Relaxed structures: In5GaN6

In In5GaN6, one In atom in 10 (site 2 of 3) was replaced by Al, Zn or Sn. All runs used one cell of 24 atoms, in which the atoms and the lattice relaxed.

In5GaN6 (P2), relaxed in r2SCAN (VASP):
{"group": "P2", "cell": {"a": 4.921, "b": 4.921, "c": 7.768, "beta": 108.47}, "sites": [["Ga", "1c", 0.5, 0.5002, 0], ["In", "1a", 0, 0, 0], ["In", "2e", 0.1641, 0.4999, 0.3281], ["In", "2e", 0.3374, 0, 0.6749], ["N", "1b", 0, 0.2457, 0.5], ["N", "1d", 0.5, 0.7542, 0.5], ["N", "2e", 0.1893, 0.7326, 0.8468], ["N", "2e", 0.3426, 0.2675, 0.1532]]}

In5GaN6 (started in P2), relaxed in PBEsol (VASP) (doubtful: it relaxed to a cell whose proportions differ from the given one's by over 8%):
{"group": "C222", "cell": {"a": 4.904, "b": 14.703, "c": 4.909}, "sites": [["Ga", "2c", 0, 0.5, 0.5], ["In", "2a", 0, 0, 0], ["In", "4g", 0, 0.3374, 0], ["In", "4h", 0, 0.1641, 0.5], ["N", "4k", 0.25, 0.25, 0.2457], ["N", "8l", 0.234, 0.4234, 0.7325]]}

In5GaN6 (started in P2), relaxed in SG4 (VASP):
{"group": "C222", "cell": {"a": 4.903, "b": 14.698, "c": 4.909}, "sites": [["Ga", "2b", 0, 0.5, 0], ["In", "2d", 0, 0, 0.5], ["In", "4g", 0, 0.1641, 0], ["In", "4h", 0, 0.3375, 0.5], ["N", "4k", 0.25, 0.25, 0.7457], ["N", "8l", 0.2338, 0.4235, 0.2322]]}

Al substituting for In (site 2 of 3) in In5GaN6 (P2), 1 in 10, relaxed in r2SCAN (VASP):
24
Lattice="4.8592 -0.0004 4.8589 -4.8592 0.0004 4.8589 2.4302 -7.3181 0" pbc="T T T"
Al 0 0 0.004
N 1.253 -6.324 1.19
N 1.177 -0.994 1.19
Ga 4.857 -7.308 2.429
In 2.429 -4.946 2.39
In 0.001 -2.372 2.39
Ga -2.427 -0.01 2.429
N 3.718 -6.198 3.555
N 1.215 -3.659 3.634
N -1.288 -1.12 3.555
N -1.242 -6.316 3.68
N 3.672 -1.002 3.68
In 4.898 -4.986 4.86
In -0.038 -4.933 4.858
In 2.469 -2.385 4.858
In -2.468 -2.332 4.86
In 0 0 4.859
N 3.66 -3.716 6.067
N -1.23 -3.603 6.067
N 1.129 -6.19 6.15
N 1.301 -1.128 6.15
In 2.43 -4.956 7.327
In 0 -2.362 7.327
N 1.215 -3.659 8.529

Al substituting for In (site 2 of 3) in In5GaN6 (P2), 1 in 10, relaxed in PBEsol (VASP) (doubtful: it relaxed to a cell whose proportions differ from the given one's by over 8%):
24
Lattice="4.8477 -0.0004 4.8485 -4.8477 0.0004 4.8485 2.4244 -7.2975 0" pbc="T T T"
Al 0 0 0.003
N 1.246 -6.304 1.192
N 1.179 -0.993 1.192
Ga 4.845 -7.287 2.423
In 2.422 -4.931 2.386
In 0.002 -2.366 2.386
Ga -2.42 -0.01 2.423
N 3.709 -6.18 3.548
N -1.285 -1.117 3.548
N 1.212 -3.649 3.627
N -1.234 -6.297 3.667
N 3.658 -1.001 3.667
In -0.037 -4.919 4.846
In 2.462 -2.379 4.846
In 0 0 4.849
In 4.885 -4.971 4.851
In -2.461 -2.327 4.851
N 1.126 -6.172 6.138
N 3.651 -3.703 6.053
N -1.227 -3.594 6.053
N 1.298 -1.126 6.138
In 2.426 -4.94 7.311
In -0.001 -2.358 7.311
N 1.212 -3.649 8.511

Zn substituting for In (site 2 of 3) in In5GaN6 (P2), 1 in 10, spin-polarized, relaxed in r2SCAN (VASP):
24
Lattice="4.8938 -0.0029 4.897 -4.8938 0.0029 4.897 2.4512 -7.2995 0" pbc="T T T"
Zn 0 0 0
N 1.192 -6.25 1.27
N 1.259 -1.049 1.27
Ga 0.007 -7.297 2.449
In 2.443 -4.933 2.418
In 0.009 -2.367 2.418
Ga 2.444 -0.002 2.449
N -1.178 -6.242 3.629
N 3.749 -6.178 3.588
N -1.298 -1.121 3.588
N 3.629 -1.058 3.629
N 1.226 -3.65 3.68
In 4.93 -4.968 4.906
In -0.029 -4.936 4.891
In 2.48 -2.364 4.891
In -2.479 -2.331 4.906
In 0 0 4.899
N 3.681 -3.675 6.103
N -1.23 -3.624 6.103
N 1.146 -6.171 6.202
N 1.305 -1.128 6.202
In 2.458 -4.935 7.377
In -0.007 -2.365 7.377
N 1.226 -3.65 8.594

Zn substituting for In (site 2 of 3) in In5GaN6 (P2), 1 in 10, spin-polarized, relaxed in PBEsol (VASP) (doubtful: it relaxed to a cell whose proportions differ from the given one's by over 8%):
24
Lattice="4.8753 -0.0033 4.8869 -4.8753 0.0033 4.8869 2.4426 -7.2737 0" pbc="T T T"
Zn 0 0 0.001
N 1.191 -6.231 1.265
N 1.251 -1.043 1.265
Ga 0.007 -7.269 2.444
In 2.433 -4.915 2.414
In 0.01 -2.359 2.414
Ga 2.436 -0.005 2.444
N -1.175 -6.223 3.624
N 3.736 -6.157 3.579
N -1.294 -1.117 3.579
N 3.618 -1.051 3.624
N 1.221 -3.637 3.673
In 4.912 -4.951 4.896
In -0.029 -4.918 4.88
In 2.472 -2.355 4.88
In -2.47 -2.323 4.896
In 0 0 4.889
N 3.668 -3.663 6.09
N -1.226 -3.611 6.09
N 1.142 -6.149 6.189
N 1.3 -1.124 6.189
In 2.451 -4.917 7.362
In -0.008 -2.356 7.362
N 1.221 -3.637 8.575

Sn substituting for In (site 2 of 3) in In5GaN6 (P2), 1 in 10, relaxed in r2SCAN (VASP):
24
Lattice="4.9151 -0.0006 4.9141 -4.9151 0.0006 4.9141 2.4584 -7.4337 0" pbc="T T T"
Sn 0 0 0.001
N 1.183 -6.328 1.282
N 1.275 -1.105 1.282
In 2.469 -4.985 2.459
In -0.011 -2.448 2.459
N -1.179 -6.328 3.635
N 3.764 -6.295 3.599
N -1.305 -1.139 3.599
N 3.637 -1.106 3.635
N 1.229 -3.717 3.694
In 0.004 -4.998 4.925
In 4.912 -5.01 4.904
In -2.454 -2.424 4.904
In 2.454 -2.436 4.925
In 0 0 4.913
N -1.233 -3.699 6.128
N 3.691 -3.735 6.128
N 1.149 -6.294 6.225
N 1.31 -1.139 6.225
Ga -0.001 -7.398 7.372
In 2.447 -4.991 7.369
In 0.011 -2.442 7.369
Ga 2.459 -0.036 7.372
N 1.229 -3.717 8.622

Sn substituting for In (site 2 of 3) in In5GaN6 (P2), 1 in 10, relaxed in PBEsol (VASP) (doubtful: it relaxed to a cell whose proportions differ from the given one's by over 8%):
24
Lattice="4.901 -0.0006 4.8999 -4.901 0.0006 4.8999 2.4514 -7.4094 0" pbc="T T T"
Sn 0 0 0.001
N 1.177 -6.305 1.281
N 1.274 -1.104 1.281
In 2.462 -4.968 2.452
In -0.01 -2.441 2.452
N -1.172 -6.305 3.622
N 3.753 -6.274 3.589
N -1.301 -1.135 3.589
N 3.623 -1.104 3.622
N 1.226 -3.705 3.683
In 0.004 -4.981 4.91
In 4.898 -4.993 4.89
In -2.447 -2.416 4.89
In 2.448 -2.429 4.91
In 0 0 4.899
N -1.229 -3.687 6.11
N 3.681 -3.723 6.11
N 1.146 -6.274 6.207
N 1.306 -1.136 6.207
Ga -0.001 -7.373 7.35
In 2.44 -4.974 7.348
In 0.011 -2.435 7.348
Ga 2.452 -0.036 7.35
N 1.226 -3.705 8.597

Sn substituting for In (site 2 of 3) in In5GaN6 (P2), 1 in 10, relaxed in SG4 (VASP):
24
Lattice="4.8956 -0.0006 4.8943 -4.8956 0.0006 4.8943 2.4487 -7.404 0" pbc="T T T"
Sn 0 0 0.001
N 1.176 -6.303 1.28
N 1.272 -1.101 1.28
In 2.459 -4.965 2.449
In -0.01 -2.439 2.449
N -1.171 -6.303 3.618
N 3.749 -6.271 3.583
N -1.3 -1.133 3.583
N 3.62 -1.101 3.618
N 1.224 -3.702 3.679
In 0.003 -4.978 4.905
In 4.893 -4.992 4.884
In -2.444 -2.412 4.884
In 2.446 -2.426 4.905
In 0 0 4.893
N -1.228 -3.683 6.103
N 3.677 -3.721 6.103
N 1.143 -6.27 6.2
N 1.305 -1.134 6.2
Ga -0.001 -7.367 7.341
In 2.437 -4.972 7.34
In 0.012 -2.432 7.34
Ga 2.45 -0.037 7.341
N 1.224 -3.702 8.587
